Monoclinic HfNbSeTe3 from first principles

The starting structure is that of HfTe2 (P-3m1), with 1/4 of the Te replaced by Se and 1/2 of the Hf replaced by Nb in one ordered arrangement.

How was it computed?
We optimised the atoms and lattice with plane-wave r2SCAN+rVV10 in our DFT code, keeping the symmetry. We then ran the hybrid HSE06 (our DFT code) on the result. For comparison we relaxed it with rVV10 (our DFT code).

Computing times, on virtual CPUs of a shared AMD EPYC server
Method | k-points | One run
r2SCAN+rVV10 (our DFT code) | 6×10×6 | 3.1 min on 1 CPU
rVV10 (our DFT code) | 6×10×6 | 2.8 min on 1 CPU
r2SCAN+SOC (VASP) | 6×10×6 | not given
r2SCAN (our DFT code) | 6×10×6 | 2.9 min on 2 CPUs
HSE06 (our DFT code) | 5×8×5 | 1.7 min on 6 CPUs
PBEsol+DMFT (w2dynamics) | 10×6×6 | not given
One run is the wall time to compute the 6-atom cell from scratch, at fixed geometry with those k-points, plus any analysis of its bands, orbitals and charges, which differs between methods. DMFT's k-points and times are for primitive cells, which can have fewer atoms, and one run covers its bands and all the iterations of its loop.

HSE06 tends to make a metal's bands too wide and its moments too large, so a GGA is often nearer to measurement. The density of states is a broadened average over interpolated bands, and can be 20% or more from the value at the Fermi level itself.

Where are the atoms?
The crystal is monoclinic (Pm). Its primitive cell in extended XYZ format, in Å:
6
Lattice="6.5242 0 -0.0248 0 3.7551 0 -0.0247 0 6.7128" pbc="T T T"
Se 2.117 0 5.094
Nb 0.003 0 6.694
Te 5.451 1.878 4.868
Te 4.375 0 1.737
Te 1.081 1.878 1.794
Hf 3.184 1.878 6.601

What does the calculation predict?
Property | Method and value
Formation energy (eV/atom) | r2SCAN+rVV10 gives −0.843, rVV10 gives −0.652
Volume per atom (Å³) | r2SCAN+rVV10 gives 27.41, rVV10 gives 28.14
Bulk modulus (GPa) | r2SCAN+rVV10 gives 32, rVV10 gives 33
Density of states at E_F (states/eV per atom) | r2SCAN+rVV10 gives 0.50, HSE06 gives 0.42, rVV10 gives 0.56
Shear modulus (GPa) | r2SCAN+rVV10 gives 23, rVV10 gives 21
Highest phonon at Γ (cm⁻¹) | rVV10 gives 219

It has no band gap in r2SCAN+rVV10. It has none in HSE06 either. Dynamical mean-field theory (PBEsol+DMFT in w2dynamics; U = 3 eV and J = 0.48 eV on Nb d; a static U of 3 eV on Se p and 2 eV on Te p) describes the paramagnet at 600 K. Such results depend on U and J, and some true Mott insulators stay metals. The paramagnet is a Fermi liquid. It has a mass enhancement of 1.2 and no large unscreened d moment.

What is known of its stability?
At 0 K, rVV10 finds no imaginary vibration at the zone centre.